C4H8N2O2Se (P-1)

C4H8N2O2Se was derived from C4H8N2O2S (P-1) by replacing S by Se.

How was it computed?
VASP relaxed the cell in HSE06+D3, with PBE PAW potentials (H, C, N, O, Se), a 520 eV cutoff, Gaussian smearing of 0.02 eV, 25% exact exchange screened at 0.2 1/Å, and energies, forces and stresses corrected to twice the k-points along each axis by r2SCAN's change. That geometry also served for G0W0@r2SCAN (VASP).

Computing times, on virtual CPUs of a shared AMD EPYC server
Method | k-points | One run
HSE06+D3 (VASP) | 3×3×2 | not given
r2SCAN+D3(BJ) (our DFT code) | 4×4×3 | 1.8 min on 1 CPU
r2SCAN+D4 (our DFT code) | 4×4×3 | 68 s on 1 CPU
HISS+SOC (our DFT code) | 2×2×2 | 2.8 min on 4 CPUs
G0W0@r2SCAN (VASP) | 3×2×2 | not given
evGW@r2SCAN (VASP) | 2×2×1 | not given
One run is the wall time to compute the 34-atom cell from scratch, at fixed geometry with those k-points, plus any analysis of its bands, orbitals and charges, which differs between methods. Semilocal runs correct the energies, forces and stresses of HSE06+D3 (VASP) for a coarse k-mesh, and a single run's time leaves them out.

The G0W0@r2SCAN k-mesh misses a band edge, which was reached by a step of 0.11 eV along the r2SCAN+D3(BJ) bands. HSE06+D3 (VASP): In tests on layered crystals, this functional mostly had a layer's own lattice within 1%, but put the layers 2 to 3% too far apart. The HSE06+D3 k-mesh is coarse, which can put its gap about 0.05 eV off.

Where are the atoms?
Triclinic, P-1 (No. 2), with a = 5.916 Å, b = 7.122 Å, c = 8.667 Å, α = 104.7°, β = 90.2°, γ = 107.0°
H 2i (0.165, 0.585, 0.636), 2i (0.679, 0.262, 0.028), 2i (0.083, 0.520, 0.874), 2i (0.626, 0.500, 0.109), 2i (0.283, 0.161, 0.510), 2i (0.165, 0.059, 0.809), 2i (0.953, 0.100, 0.383), 2i (0.049, 0.879, 0.297)
C 2i (0.729, 0.401, 0.126), 2i (0.456, 0.227, 0.476), 2i (0.492, 0.258, 0.325), 2i (0.992, 0.002, 0.275)
N 2i (0.695, 0.356, 0.279), 2i (0.368, 0.716, 0.404)
O 2i (0.154, 0.644, 0.431), 2i (0.419, 0.740, 0.269)
Se 2i (0.231, 0.162, 0.169)

What does the calculation predict?
Property | Method and value
Band gap (eV) | HSE06+D3 gives 3.40, G0W0@r2SCAN gives 4.97
Volume per atom (Å³) | HSE06+D3 gives 9.90
Harmonic-mean hole mass (m_e) | HSE06+D3 gives 3.93

In HSE06+D3 the gap is indirect. evGW@r2SCAN tends to overestimate gaps. The self-consistent evGW@r2SCAN in the program VASP gives a band gap of 5.77 eV. The machine-learned potential MACE-MPA-0+D3(BJ) has no result, as it relaxes the crystal to another structure.